Tl2PtBr5Cl (I4mm)

This crystal was modelled from Tl2PtCl6 (Fm-3m) by replacing 83.3% of the Cl by Br in an ordered pattern.

The geometry is from r2SCAN (our DFT code, 500 eV cutoff) under symmetry constraints. Single-point runs followed with G0W0@r2SCAN (VASP). Values from PBEsol (our DFT code) follow a separate relaxation.

Computing times, on virtual CPUs of a shared AMD EPYC server
Method | k-points | One run
r2SCAN (our DFT code) | 5×5×5 | 73 s on 1 CPU
PBEsol (our DFT code) | 5×5×5 | 32 s on 1 CPU
HSE06 (our DFT code) | 3×3×3 | 60 s on 1 CPU
G0W0@r2SCAN (VASP) | 2×2×2 | not given
evGW0@r2SCAN (VASP) | 2×2×2 | not given
G0W0+BSE (VASP) | 5×5×5 | not given
One run is the wall time to compute the 9-atom cell from scratch, at fixed geometry with those k-points, plus any analysis of its bands, orbitals and charges, which differs between methods. The time of a method with +BSE in its name includes its semilocal bands and screening, but not the run whose gap it borrows.

The G0W0@r2SCAN gap is rough, as its basis and k-mesh aren't fully converged. Spin-orbit coupling is left out of the properties listed below, though the crystal holds Pt and Tl. The formation energy's elemental references include the Br2 molecule.

The crystal is tetragonal (I4mm). Its primitive cell in POSCAR format:
Tl2PtBr5Cl
1.0
0 5.0914 5.153
5.153 0 5.153
5.153 5.0914 0
Br Cl Pt Tl
5 1 1 2
Direct
0.7578 0.2422 0.2389
0.2389 0.7611 0.7578
0.24 0.76 0.24
0.2389 0.2422 0.7578
0.7578 0.7611 0.2389
0.7673 0.2327 0.7673
0.9979 0.0021 0.9979
0.2506 0.2494 0.2506
0.7506 0.7494 0.7506

At 0 K, r2SCAN finds a vibration that is very soft or unstable.

Band gap (eV): r2SCAN gives 1.36, G0W0@r2SCAN gives 2.88, PBEsol gives 0.97
Formation energy (eV/atom): r2SCAN gives −0.859, PBEsol gives −0.730
Volume per atom (Å³): r2SCAN gives 30.04, PBEsol gives 28.41
Harmonic-mean electron mass (m_e): r2SCAN gives 0.482, PBEsol gives 0.404

In r2SCAN the gap is indirect; the valence edge is mainly Br p; the conduction edge is mainly Br p and Pt d. The self-consistent evGW0@r2SCAN in the program VASP gives a band gap of 3.17 eV. Excitons were added by the Bethe-Salpeter equation (G0W0+BSE, in VASP), on r2SCAN bands moved rigidly to the gap of G0W0@r2SCAN. In tests, such excitons' binding energies lay 10 to 90% above those of published calculations. The ions are held still. In a polar crystal their screening weakens the real binding, at times severalfold if it is well under 1 eV. In G0W0+BSE, the lowest direct exciton's binding energy is 0.78 eV. The binding energy counts from the smallest direct gap, and that exciton is dark or weak.